Trigonal InB3P2Sb2 from first principles

This crystal was built from InAl3P2Sb2 (P3m1; itself made from AlP by substitution) by replacing Al by B.

r2SCAN: meta-GGA DFT (our DFT code), gave the structure
PBEsol: plane-wave DFT (our DFT code), relaxed for itself
RPA@r2SCAN: random-phase approximation (VASP), at the r2SCAN geometry

Computing times, on virtual CPUs of a shared AMD EPYC server
Method | k-points | One run
r2SCAN (our DFT code) | 12×12×3 | 60 s on 1 CPU
PBEsol (our DFT code) | 12×12×3 | 38 s on 1 CPU
rMGGAC (VASP) | 12×12×3 | not given
r2SCAN+D3(BJ)-ATM (our DFT code) | 12×12×3 | 42 s on 1 CPU
HSE06 (our DFT code) | 11×11×3 | 53 s on 6 CPUs
HISS (our DFT code) | 11×11×3 | 52 s on 6 CPUs
RPA@r2SCAN (VASP) | n/a | not given
One run is the wall time to compute the 8-atom cell from scratch, at fixed geometry with those k-points, plus any analysis of its bands, orbitals and charges, which differs between methods. The RPA's time for a cell covers about twenty starts of its program, on the primitive cell and several k-meshes, which count as one run.

The formation energy's elemental references include orthorhombic P. The RPA's numerical error is about 5 meV per atom in a crystal with a clear gap and 15 in one without, or at times three times that, so it doesn't resolve smaller differences. The hardness isn't simulated, but is estimated as 0.151 times the shear modulus, by Teter's empirical rule. In tests on known covalent crystals, that was typically within 20% of the measured hardness, and at times 50% off. It leaves out the hardening of real samples by alloying, dopants and other defects.

The crystal is trigonal (P3m1). Its primitive cell in POSCAR format:
InB3P2Sb2
1.0
3.6718 0 0
-1.8359 3.1799 0
0 0 12.4267
B P In Sb
3 2 1 2
Direct
0.3333 0.6667 0.0019
0.6667 0.3333 0.2496
0.6667 0.3333 0.7542
0.6667 0.3333 0.4068
0.3333 0.6667 0.7081
0.3333 0.6667 0.5045
0.3333 0.6667 0.1853
0.6667 0.3333 0.9398

At 0 K, r2SCAN finds no imaginary vibration at the zone centre. In r2SCAN it is unstable against its elements.

Formation energy (eV/atom): r2SCAN gives 0.209, PBEsol gives 0.264, RPA@r2SCAN gives 0.183
Volume per atom (Å³): r2SCAN gives 18.14, PBEsol gives 17.78
Bulk modulus (GPa): PBEsol gives 96
Vickers hardness estimate (GPa): PBEsol gives 8.5

It has no band gap in r2SCAN. It has none in HSE06 either.